Relaxed structures: Mg8S4Se3Te

Biaxial strain was applied to Mg8S4Se3Te in the (0001) plane. Positive strain is tensile. Indices refer to the conventional cell of the ordered crystal (P3m1). The atoms and the rest of the lattice relaxed, so that the only stress is the imposed one.

Mg8S4Se3Te (P3m1), relaxed in PBE (VASP):
{"group": "P3m1", "cell": {"a": 4.173, "c": 27.296}, "sites": [["Mg", "1a", 0, 0, 0.2573], ["Mg", "1a", 0, 0, 0.6308], ["Mg", "1a", 0, 0, 0.864], ["Mg", "1b", "1/3", "2/3", 0.5136], ["Mg", "1b", "1/3", "2/3", 0.9923], ["Mg", "1c", "2/3", "1/3", 0.1092], ["Mg", "1c", "2/3", "1/3", 0.3854], ["Mg", "1c", "2/3", "1/3", 0.7467], ["S", "1a", 0, 0, 0.5404], ["S", "1a", 0, 0, 0.7737], ["S", "1c", "2/3", "1/3", 0.0189], ["S", "1c", "2/3", "1/3", 0.6568], ["Se", "1b", "1/3", "2/3", 0.4185], ["Se", "1b", "1/3", "2/3", 0.8972], ["Se", "1c", "2/3", "1/3", 0.2903], ["Te", "1a", 0, 0, 0.1545]]}

Mg8S4Se3Te (P3m1), +0.75% biaxial strain in the (0001) plane, relaxed in PBE (VASP):
{"group": "P3m1", "cell": {"a": 4.205, "c": 27.139}, "sites": [["Mg", "1a", 0, 0, 0.2577], ["Mg", "1a", 0, 0, 0.6312], ["Mg", "1a", 0, 0, 0.8642], ["Mg", "1b", "1/3", "2/3", 0.5139], ["Mg", "1b", "1/3", "2/3", 0.9925], ["Mg", "1c", "2/3", "1/3", 0.1094], ["Mg", "1c", "2/3", "1/3", 0.3858], ["Mg", "1c", "2/3", "1/3", 0.7469], ["S", "1a", 0, 0, 0.5402], ["S", "1a", 0, 0, 0.7733], ["S", "1c", "2/3", "1/3", 0.0185], ["S", "1c", "2/3", "1/3", 0.6565], ["Se", "1b", "1/3", "2/3", 0.4182], ["Se", "1b", "1/3", "2/3", 0.8968], ["Se", "1c", "2/3", "1/3", 0.29], ["Te", "1a", 0, 0, 0.1542]]}

Mg8S4Se3Te (P3m1), +0.75% biaxial strain in the (0001) plane, relaxed in r2SCAN (VASP):
{"group": "P3m1", "cell": {"a": 4.172, "c": 26.929}, "sites": [["Mg", "1a", 0, 0, 0.258], ["Mg", "1a", 0, 0, 0.631], ["Mg", "1a", 0, 0, 0.8643], ["Mg", "1b", "1/3", "2/3", 0.5137], ["Mg", "1b", "1/3", "2/3", 0.9925], ["Mg", "1c", "2/3", "1/3", 0.1097], ["Mg", "1c", "2/3", "1/3", 0.3859], ["Mg", "1c", "2/3", "1/3", 0.7468], ["S", "1a", 0, 0, 0.54], ["S", "1a", 0, 0, 0.7733], ["S", "1c", "2/3", "1/3", 0.0187], ["S", "1c", "2/3", "1/3", 0.6563], ["Se", "1b", "1/3", "2/3", 0.4181], ["Se", "1b", "1/3", "2/3", 0.8968], ["Se", "1c", "2/3", "1/3", 0.2902], ["Te", "1a", 0, 0, 0.1545]]}

Mg8S4Se3Te (P3m1), +1.5% biaxial strain in the (0001) plane, relaxed in PBE (VASP):
{"group": "P3m1", "cell": {"a": 4.236, "c": 26.982}, "sites": [["Mg", "1a", 0, 0, 0.2581], ["Mg", "1a", 0, 0, 0.6316], ["Mg", "1a", 0, 0, 0.8644], ["Mg", "1b", "1/3", "2/3", 0.5143], ["Mg", "1b", "1/3", "2/3", 0.9927], ["Mg", "1c", "2/3", "1/3", 0.1096], ["Mg", "1c", "2/3", "1/3", 0.3862], ["Mg", "1c", "2/3", "1/3", 0.7471], ["S", "1a", 0, 0, 0.5401], ["S", "1a", 0, 0, 0.7729], ["S", "1c", "2/3", "1/3", 0.0182], ["S", "1c", "2/3", "1/3", 0.6563], ["Se", "1b", "1/3", "2/3", 0.418], ["Se", "1b", "1/3", "2/3", 0.8964], ["Se", "1c", "2/3", "1/3", 0.2898], ["Te", "1a", 0, 0, 0.1539]]}

Mg8S4Se3Te (P3m1), +1.5% biaxial strain in the (0001) plane, relaxed in r2SCAN (VASP):
{"group": "P3m1", "cell": {"a": 4.203, "c": 26.774}, "sites": [["Mg", "1a", 0, 0, 0.2584], ["Mg", "1a", 0, 0, 0.6313], ["Mg", "1a", 0, 0, 0.8646], ["Mg", "1b", "1/3", "2/3", 0.514], ["Mg", "1b", "1/3", "2/3", 0.9927], ["Mg", "1c", "2/3", "1/3", 0.1099], ["Mg", "1c", "2/3", "1/3", 0.3862], ["Mg", "1c", "2/3", "1/3", 0.747], ["S", "1a", 0, 0, 0.5398], ["S", "1a", 0, 0, 0.773], ["S", "1c", "2/3", "1/3", 0.0184], ["S", "1c", "2/3", "1/3", 0.656], ["Se", "1b", "1/3", "2/3", 0.4178], ["Se", "1b", "1/3", "2/3", 0.8964], ["Se", "1c", "2/3", "1/3", 0.2899], ["Te", "1a", 0, 0, 0.1541]]}

Mg8S4Se3Te (P3m1), +2.25% biaxial strain in the (0001) plane, relaxed in PBE (VASP):
{"group": "P3m1", "cell": {"a": 4.267, "c": 26.826}, "sites": [["Mg", "1a", 0, 0, 0.2585], ["Mg", "1a", 0, 0, 0.632], ["Mg", "1a", 0, 0, 0.8647], ["Mg", "1b", "1/3", "2/3", 0.5147], ["Mg", "1b", "1/3", "2/3", 0.993], ["Mg", "1c", "2/3", "1/3", 0.1099], ["Mg", "1c", "2/3", "1/3", 0.3866], ["Mg", "1c", "2/3", "1/3", 0.7473], ["S", "1a", 0, 0, 0.5399], ["S", "1a", 0, 0, 0.7726], ["S", "1c", "2/3", "1/3", 0.0179], ["S", "1c", "2/3", "1/3", 0.656], ["Se", "1b", "1/3", "2/3", 0.4177], ["Se", "1b", "1/3", "2/3", 0.896], ["Se", "1c", "2/3", "1/3", 0.2895], ["Te", "1a", 0, 0, 0.1535]]}

Mg8S4Se3Te (P3m1), +2.25% biaxial strain in the (0001) plane, relaxed in r2SCAN (VASP):
{"group": "P3m1", "cell": {"a": 4.234, "c": 26.62}, "sites": [["Mg", "1a", 0, 0, 0.2588], ["Mg", "1a", 0, 0, 0.6317], ["Mg", "1a", 0, 0, 0.8648], ["Mg", "1b", "1/3", "2/3", 0.5144], ["Mg", "1b", "1/3", "2/3", 0.993], ["Mg", "1c", "2/3", "1/3", 0.1102], ["Mg", "1c", "2/3", "1/3", 0.3866], ["Mg", "1c", "2/3", "1/3", 0.7472], ["S", "1a", 0, 0, 0.5396], ["S", "1a", 0, 0, 0.7726], ["S", "1c", "2/3", "1/3", 0.0181], ["S", "1c", "2/3", "1/3", 0.6558], ["Se", "1b", "1/3", "2/3", 0.4175], ["Se", "1b", "1/3", "2/3", 0.896], ["Se", "1c", "2/3", "1/3", 0.2896], ["Te", "1a", 0, 0, 0.1538]]}

Mg8S4Se3Te (P3m1), +2.25% biaxial strain in the (0001) plane, other dimensions held, relaxed in PBE (VASP):
{"group": "P3m1", "cell": {"a": 4.267, "c": 27.296}, "sites": [["Mg", "1a", 0, 0, 0.2578], ["Mg", "1a", 0, 0, 0.6313], ["Mg", "1a", 0, 0, 0.8644], ["Mg", "1b", "1/3", "2/3", 0.514], ["Mg", "1b", "1/3", "2/3", 0.9926], ["Mg", "1c", "2/3", "1/3", 0.1097], ["Mg", "1c", "2/3", "1/3", 0.3859], ["Mg", "1c", "2/3", "1/3", 0.747], ["S", "1a", 0, 0, 0.5402], ["S", "1a", 0, 0, 0.7733], ["S", "1c", "2/3", "1/3", 0.0186], ["S", "1c", "2/3", "1/3", 0.6565], ["Se", "1b", "1/3", "2/3", 0.4179], ["Se", "1b", "1/3", "2/3", 0.8966], ["Se", "1c", "2/3", "1/3", 0.2898], ["Te", "1a", 0, 0, 0.1537]]}
